Relaxed structures: PdRu6Sn4

Hydrostatic pressure was applied to PdRu6Sn4. The atoms and the lattice relaxed at each pressure.

PdRu6Sn4 (P3m1), spin-polarized, unstable to distortion according to a learned potential, relaxed in vdW-DF2 (VASP) (doubtful):
{"group": "P3m1", "cell": {"a": 4.576, "c": 11.412}, "sites": [["Pd", "1b", "1/3", "2/3", 0.2675], ["Ru", "1a", 0, 0, 0.1141], ["Ru", "1a", 0, 0, 0.378], ["Ru", "1a", 0, 0, 0.6241], ["Ru", "1a", 0, 0, 0.8821], ["Ru", "1b", "1/3", "2/3", 0.78], ["Ru", "1c", "2/3", "1/3", 0.4627], ["Sn", "1b", "1/3", "2/3", 0.0127], ["Sn", "1b", "1/3", "2/3", 0.5257], ["Sn", "1c", "2/3", "1/3", 0.2169], ["Sn", "1c", "2/3", "1/3", 0.7362]]}

PdRu6Sn4 (P3m1), spin-polarized, unstable to distortion according to a learned potential, relaxed in r2SCAN (VASP) (doubtful):
{"group": "P3m1", "cell": {"a": 4.431, "c": 10.986}, "sites": [["Pd", "1b", "1/3", "2/3", 0.2685], ["Ru", "1a", 0, 0, 0.1206], ["Ru", "1a", 0, 0, 0.3754], ["Ru", "1a", 0, 0, 0.6248], ["Ru", "1a", 0, 0, 0.8797], ["Ru", "1b", "1/3", "2/3", 0.7819], ["Ru", "1c", "2/3", "1/3", 0.4624], ["Sn", "1b", "1/3", "2/3", 0.0165], ["Sn", "1b", "1/3", "2/3", 0.5268], ["Sn", "1c", "2/3", "1/3", 0.2128], ["Sn", "1c", "2/3", "1/3", 0.7305]]}

PdRu6Sn4 (P3m1), at 3 GPa, spin-polarized, relaxed in PBEsol (GPAW):
{"group": "P3m1", "cell": {"a": 4.372, "c": 10.797}, "sites": [["Pd", "1b", "1/3", "2/3", 0.2688], ["Ru", "1a", 0, 0, 0.1216], ["Ru", "1a", 0, 0, 0.3755], ["Ru", "1a", 0, 0, 0.6253], ["Ru", "1a", 0, 0, 0.8839], ["Ru", "1b", "1/3", "2/3", 0.7788], ["Ru", "1c", "2/3", "1/3", 0.4588], ["Sn", "1b", "1/3", "2/3", 0.014], ["Sn", "1b", "1/3", "2/3", 0.5261], ["Sn", "1c", "2/3", "1/3", 0.2111], ["Sn", "1c", "2/3", "1/3", 0.7362]]}

PdRu6Sn4 (P3m1), at 3 GPa, spin-polarized, relaxed in vdW-DF2 (VASP) (doubtful):
{"group": "P3m1", "cell": {"a": 4.545, "c": 11.303}, "sites": [["Pd", "1b", "1/3", "2/3", 0.2688], ["Ru", "1a", 0, 0, 0.1161], ["Ru", "1a", 0, 0, 0.3769], ["Ru", "1a", 0, 0, 0.6244], ["Ru", "1a", 0, 0, 0.8826], ["Ru", "1b", "1/3", "2/3", 0.7795], ["Ru", "1c", "2/3", "1/3", 0.4613], ["Sn", "1b", "1/3", "2/3", 0.0129], ["Sn", "1b", "1/3", "2/3", 0.5262], ["Sn", "1c", "2/3", "1/3", 0.2147], ["Sn", "1c", "2/3", "1/3", 0.7367]]}

PdRu6Sn4 (P3m1), at 3 GPa, spin-polarized, relaxed in r2SCAN (VASP) (doubtful):
{"group": "P3m1", "cell": {"a": 4.409, "c": 10.913}, "sites": [["Pd", "1b", "1/3", "2/3", 0.2688], ["Ru", "1a", 0, 0, 0.1207], ["Ru", "1a", 0, 0, 0.3752], ["Ru", "1a", 0, 0, 0.6249], ["Ru", "1a", 0, 0, 0.8802], ["Ru", "1b", "1/3", "2/3", 0.7814], ["Ru", "1c", "2/3", "1/3", 0.4622], ["Sn", "1b", "1/3", "2/3", 0.0163], ["Sn", "1b", "1/3", "2/3", 0.5269], ["Sn", "1c", "2/3", "1/3", 0.212], ["Sn", "1c", "2/3", "1/3", 0.7314]]}

PdRu6Sn4 (P3m1), at 6 GPa, spin-polarized, relaxed in PBEsol (GPAW):
{"group": "P3m1", "cell": {"a": 4.353, "c": 10.741}, "sites": [["Pd", "1b", "1/3", "2/3", 0.2693], ["Ru", "1a", 0, 0, 0.122], ["Ru", "1a", 0, 0, 0.3753], ["Ru", "1a", 0, 0, 0.6253], ["Ru", "1a", 0, 0, 0.8843], ["Ru", "1b", "1/3", "2/3", 0.7786], ["Ru", "1c", "2/3", "1/3", 0.458], ["Sn", "1b", "1/3", "2/3", 0.0141], ["Sn", "1b", "1/3", "2/3", 0.5264], ["Sn", "1c", "2/3", "1/3", 0.2098], ["Sn", "1c", "2/3", "1/3", 0.7368]]}

PdRu6Sn4 (P3m1), at 6 GPa, spin-polarized, relaxed in vdW-DF2 (VASP) (doubtful):
{"group": "P3m1", "cell": {"a": 4.518, "c": 11.209}, "sites": [["Pd", "1b", "1/3", "2/3", 0.27], ["Ru", "1a", 0, 0, 0.1175], ["Ru", "1a", 0, 0, 0.3761], ["Ru", "1a", 0, 0, 0.6246], ["Ru", "1a", 0, 0, 0.883], ["Ru", "1b", "1/3", "2/3", 0.7789], ["Ru", "1c", "2/3", "1/3", 0.4601], ["Sn", "1b", "1/3", "2/3", 0.0129], ["Sn", "1b", "1/3", "2/3", 0.5267], ["Sn", "1c", "2/3", "1/3", 0.2127], ["Sn", "1c", "2/3", "1/3", 0.7374]]}

PdRu6Sn4 (P3m1), at 6 GPa, spin-polarized, relaxed in r2SCAN (VASP) (doubtful):
{"group": "P3m1", "cell": {"a": 4.389, "c": 10.849}, "sites": [["Pd", "1b", "1/3", "2/3", 0.2692], ["Ru", "1a", 0, 0, 0.1208], ["Ru", "1a", 0, 0, 0.375], ["Ru", "1a", 0, 0, 0.625], ["Ru", "1a", 0, 0, 0.8805], ["Ru", "1b", "1/3", "2/3", 0.7811], ["Ru", "1c", "2/3", "1/3", 0.4619], ["Sn", "1b", "1/3", "2/3", 0.0163], ["Sn", "1b", "1/3", "2/3", 0.527], ["Sn", "1c", "2/3", "1/3", 0.2112], ["Sn", "1c", "2/3", "1/3", 0.732]]}

PdRu6Sn4 (P3m1), at 9 GPa, spin-polarized, relaxed in PBEsol (GPAW):
{"group": "P3m1", "cell": {"a": 4.335, "c": 10.689}, "sites": [["Pd", "1b", "1/3", "2/3", 0.2696], ["Ru", "1a", 0, 0, 0.1223], ["Ru", "1a", 0, 0, 0.3751], ["Ru", "1a", 0, 0, 0.6254], ["Ru", "1a", 0, 0, 0.8847], ["Ru", "1b", "1/3", "2/3", 0.7785], ["Ru", "1c", "2/3", "1/3", 0.4576], ["Sn", "1b", "1/3", "2/3", 0.0142], ["Sn", "1b", "1/3", "2/3", 0.5265], ["Sn", "1c", "2/3", "1/3", 0.2088], ["Sn", "1c", "2/3", "1/3", 0.7374]]}

PdRu6Sn4 (P3m1), at 9 GPa, spin-polarized, relaxed in vdW-DF2 (VASP) (doubtful):
{"group": "P3m1", "cell": {"a": 4.493, "c": 11.131}, "sites": [["Pd", "1b", "1/3", "2/3", 0.2708], ["Ru", "1a", 0, 0, 0.1182], ["Ru", "1a", 0, 0, 0.3756], ["Ru", "1a", 0, 0, 0.6248], ["Ru", "1a", 0, 0, 0.8833], ["Ru", "1b", "1/3", "2/3", 0.7788], ["Ru", "1c", "2/3", "1/3", 0.4595], ["Sn", "1b", "1/3", "2/3", 0.0131], ["Sn", "1b", "1/3", "2/3", 0.5269], ["Sn", "1c", "2/3", "1/3", 0.2115], ["Sn", "1c", "2/3", "1/3", 0.7377]]}

PdRu6Sn4 (P3m1), at 9 GPa, spin-polarized, relaxed in r2SCAN (VASP) (doubtful):
{"group": "P3m1", "cell": {"a": 4.37, "c": 10.79}, "sites": [["Pd", "1b", "1/3", "2/3", 0.2695], ["Ru", "1a", 0, 0, 0.1208], ["Ru", "1a", 0, 0, 0.3748], ["Ru", "1a", 0, 0, 0.6251], ["Ru", "1a", 0, 0, 0.8809], ["Ru", "1b", "1/3", "2/3", 0.781], ["Ru", "1c", "2/3", "1/3", 0.4616], ["Sn", "1b", "1/3", "2/3", 0.0163], ["Sn", "1b", "1/3", "2/3", 0.5271], ["Sn", "1c", "2/3", "1/3", 0.2106], ["Sn", "1c", "2/3", "1/3", 0.7324]]}
